Hexagonal GdP2 from first principles

This crystal was built from GdB2 (P6/mmm) by replacing B by P.

VASP relaxed the cell in PBEsol, with PBE PAW potentials (P, Gd), a 520 eV cutoff, Gaussian smearing of 0.1 eV. That geometry also served for the hybrid HSE06 (VASP) and PBEsol+U (ABINIT; with U = 6.0 eV on Gd f).

Computing times, on virtual CPUs of a shared Intel Xeon server
Method | k-points | One run
PBEsol (VASP) | 11×11×8 | not given
PBEsol+U (ABINIT) | 11×11×8 | 4.8 min on 4 CPUs
TASK (VASP) | 11×11×8 | not given
r2SCAN (VASP) | 11×11×8 | not given
HSE06 (VASP) | 12×12×10 | not given
One run is the wall time to compute the 3-atom cell from scratch, at fixed geometry with those k-points, plus any analysis of its bands, orbitals and charges, which differs between methods. HSE06 (VASP) takes its exact exchange from every second k-point along each axis.

The cell's proportions changed by 31% as it relaxed. A machine-learned potential finds that this structure, once disturbed, distorts and gains at least 115 meV per atom. The formation energy's elemental references include orthorhombic P. PBEsol: Without U the 4f levels lie too near the Fermi level. HSE06: An open 4f shell can settle in one of several states. HSE06 tends to make a metal's bands too wide and its moments too large, so a GGA is often nearer to measurement. The density of states is a broadened average over interpolated bands, and can be 20% or more from the value at the Fermi level itself. Bulk GdP2 was computed with parallel spins. At its relaxed geometry under PBEsol, the lower of two antiparallel starts ends within 15 meV per magnetic atom, so the true order is left open.

The crystal is hexagonal (P6/mmm). Its primitive cell in extended XYZ format, in Å:
3
Lattice="4.1137 0 0 -2.0568 3.5626 0 0 0 3.7469" pbc="T T T"
P 0 2.375 1.873
P 2.057 1.188 1.873
Gd 0 0 0

At 0 K, the machine-learned potential MACE-MPA-0 finds almost no stiffness against one strain.

Formation energy (eV/atom): PBEsol gives −0.890
Spin moment per atom (μB): PBEsol gives 2.28, HSE06 gives 2.32, PBEsol+U gives 2.35
Volume per atom (Å³): PBEsol gives 18.30
Bulk modulus (GPa): PBEsol gives 93
Density of states at E_F (states/eV per atom): PBEsol gives 0.48, HSE06 gives 0.31, PBEsol+U gives 0.38
Shear modulus (GPa): PBEsol gives 30

It has no band gap in PBEsol, and the states at the Fermi level are mainly Gd f and P p. It has none in HSE06 either.